Relaxed structures: Hf3Co2Zn3

In Hf3Co2Zn3, one Co atom in 6 was replaced by Fe or Ni. All runs used one cell of 24 atoms, in which the atoms and the lattice relaxed.

Hf3Co2Zn3 (P31m), relaxed in r2SCAN+rVV10:
{"group": "P31m", "cell": {"a": 6.737, "c": 3.221}, "sites": [["Co", "2b", "1/3", "2/3", 0.5004], ["Hf", "3c", 0, 0.578, 0.9998], ["Zn", "3c", 0, 0.2274, 0.4999]]}

Hf3Co2Zn3 (P31m), relaxed in HSE06:
{"group": "P31m", "cell": {"a": 6.916, "c": 3.144}, "sites": [["Co", "2b", "1/3", "2/3", 0.5003], ["Hf", "3c", 0, 0.5724, 0.9999], ["Zn", "3c", 0, 0.2245, 0.4999]]}

Fe substituting for Co in Hf3Co2Zn3 (P31m), 1 in 6, relaxed in r2SCAN:
{"group": "R3", "cell": {"a": 11.743, "c": 9.662}, "sites": [["Co", "3a", 0, 0, 0.1671], ["Co", "3a", 0, 0, 0.8327], ["Co", "9b", 0.0001, 0.6659, 0.4998], ["Fe", "3a", 0, 0, 0.4998], ["Hf", "9b", 0.0514, 0.8592, 0.0001], ["Hf", "9b", 0.0514, 0.8595, 0.3339], ["Hf", "9b", 0.052, 0.8596, 0.6663], ["Zn", "9b", 0.1513, 0.409, 0.8328], ["Zn", "9b", 0.152, 0.4092, 0.1667], ["Zn", "9b", 0.1521, 0.4093, 0.5006]]}

Fe substituting for Co in Hf3Co2Zn3 (P31m), 1 in 6, relaxed in PBEsol:
{"group": "R3", "cell": {"a": 11.587, "c": 9.737}, "sites": [["Co", "3a", 0, 0, 0.1652], ["Co", "3a", 0, 0, 0.5012], ["Co", "9b", 0.0008, 0.6674, 0.1666], ["Fe", "3a", 0, 0, 0.8332], ["Hf", "9b", 0.0521, 0.86, 0.3334], ["Hf", "9b", 0.0523, 0.8599, 0.6674], ["Hf", "9b", 0.0529, 0.8599, 0.9995], ["Zn", "9b", 0.1518, 0.4092, 0.1662], ["Zn", "9b", 0.1522, 0.4092, 0.5], ["Zn", "9b", 0.1524, 0.4096, 0.8339]]}

Fe substituting for Co in Hf3Co2Zn3 (P31m), 1 in 6, relaxed in r2SCAN+rVV10:
{"group": "R3", "cell": {"a": 11.688, "c": 9.634}, "sites": [["Co", "3a", 0, 0, 0.166], ["Co", "3a", 0, 0, 0.5005], ["Co", "9b", 0.0001, 0.666, 0.8332], ["Fe", "3a", 0, 0, 0.8332], ["Hf", "9b", 0.0518, 0.8594, 0.3334], ["Hf", "9b", 0.0519, 0.8597, 0.6672], ["Hf", "9b", 0.0524, 0.8598, 0.9996], ["Zn", "9b", 0.1512, 0.409, 0.1661], ["Zn", "9b", 0.1519, 0.4091, 0.5], ["Zn", "9b", 0.152, 0.4092, 0.8339]]}

Fe substituting for Co in Hf3Co2Zn3 (P31m), 1 in 6, relaxed in HSE06:
{"group": "R3", "cell": {"a": 12.034, "c": 9.365}, "sites": [["Co", "3a", 0, 0, 0.1681], ["Co", "3a", 0, 0, 0.4984], ["Co", "9b", 0.0003, 0.6662, 0.8332], ["Fe", "3a", 0, 0, 0.8333], ["Hf", "9b", 0.0487, 0.8587, 0.6673], ["Hf", "9b", 0.0491, 0.8572, 0.3333], ["Hf", "9b", 0.0491, 0.8589, 0.9995], ["Zn", "9b", 0.1492, 0.4082, 0.1662], ["Zn", "9b", 0.1498, 0.4085, 0.4999], ["Zn", "9b", 0.1499, 0.4082, 0.834]]}

Ni substituting for Co in Hf3Co2Zn3 (P31m), 1 in 6, relaxed in r2SCAN:
{"group": "R3", "cell": {"a": 11.69, "c": 9.774}, "sites": [["Co", "3a", 0, 0, 0.1697], ["Co", "3a", 0, 0, 0.4975], ["Co", "9b", 0.0003, 0.6683, 0.8332], ["Hf", "9b", 0.0514, 0.8584, 0.0025], ["Hf", "9b", 0.0522, 0.8584, 0.3335], ["Hf", "9b", 0.0529, 0.8583, 0.6643], ["Ni", "3a", 0, 0, 0.8321], ["Zn", "9b", 0.151, 0.4088, 0.8333], ["Zn", "9b", 0.1522, 0.4095, 0.1673], ["Zn", "9b", 0.1525, 0.4103, 0.4996]]}

Ni substituting for Co in Hf3Co2Zn3 (P31m), 1 in 6, relaxed in PBEsol:
{"group": "R3", "cell": {"a": 11.591, "c": 9.761}, "sites": [["Co", "3a", 0, 0, 0.1648], ["Co", "3a", 0, 0, 0.8355], ["Co", "9b", 0.0003, 0.6682, 0.4999], ["Hf", "9b", 0.052, 0.8585, 0.669], ["Hf", "9b", 0.0525, 0.8587, 0.0002], ["Hf", "9b", 0.0533, 0.8585, 0.331], ["Ni", "3a", 0, 0, 0.4989], ["Zn", "9b", 0.1513, 0.409, 0.5001], ["Zn", "9b", 0.1523, 0.4096, 0.834], ["Zn", "9b", 0.1527, 0.4104, 0.1661]]}

Ni substituting for Co in Hf3Co2Zn3 (P31m), 1 in 6, relaxed in r2SCAN+rVV10:
{"group": "R3", "cell": {"a": 11.637, "c": 9.741}, "sites": [["Co", "3a", 0, 0, 0.1642], ["Co", "3a", 0, 0, 0.8364], ["Co", "9b", 0.0003, 0.6683, 0.4999], ["Hf", "9b", 0.0519, 0.8588, 0.669], ["Hf", "9b", 0.0527, 0.8587, 0.0001], ["Hf", "9b", 0.0533, 0.8586, 0.331], ["Ni", "3a", 0, 0, 0.4987], ["Zn", "9b", 0.1511, 0.4088, 0.5], ["Zn", "9b", 0.1522, 0.4095, 0.8339], ["Zn", "9b", 0.1525, 0.4103, 0.1663]]}

Ni substituting for Co in Hf3Co2Zn3 (P31m), 1 in 6, relaxed in HSE06:
{"group": "R3", "cell": {"a": 11.95, "c": 9.505}, "sites": [["Co", "3a", 0, 0, 0.1697], ["Co", "3a", 0, 0, 0.4974], ["Co", "9b", 0.0001, 0.6683, 0.8333], ["Hf", "9b", 0.0479, 0.8565, 0.0024], ["Hf", "9b", 0.0484, 0.8577, 0.3332], ["Hf", "9b", 0.049, 0.8565, 0.6644], ["Ni", "3a", 0, 0, 0.8326], ["Zn", "9b", 0.1491, 0.408, 0.8333], ["Zn", "9b", 0.1503, 0.4088, 0.1668], ["Zn", "9b", 0.1505, 0.4092, 0.5]]}
